Relaxed structures: TiCo3

Films of TiCo3 with (111) faces were cut to different thicknesses. Each has the bulk's composition, and bare surfaces. The in-plane lattice was held at the bulk's, and all atoms relaxed.

The (111) surface of TiCo3 (Pm-3m), 4.1 Å film, spin-polarized, relaxed in PBEsol (VASP) (doubtful):
8
Lattice="5.0098 0 0 -2.5049 4.3386 0 0 0 15.0451" pbc="T T F"
Ti 2.505 1.446 6.46
Co 0 1.453 6.585
Co -1.247 3.612 6.585
Co 1.247 3.612 6.585
Co 1.258 0.726 8.46
Co 3.752 0.726 8.46
Co 2.505 2.886 8.46
Ti 0 2.892 8.585

The (111) surface of TiCo3 (Pm-3m), 6.1 Å film, spin-polarized, relaxed in PBEsol (VASP):
12
Lattice="5.0098 0 0 -2.5049 4.3386 0 0 0 17.0901" pbc="T T F"
Co 0 1.433 6.539
Ti 2.505 1.446 6.526
Co -1.264 3.622 6.539
Co 1.264 3.622 6.539
Co 1.252 0.723 8.545
Co 3.757 0.723 8.545
Ti 0 2.892 8.545
Co 2.505 2.892 8.545
Ti 0 0 10.564
Co 2.505 0.013 10.551
Co 1.264 2.163 10.551
Co 3.746 2.163 10.551
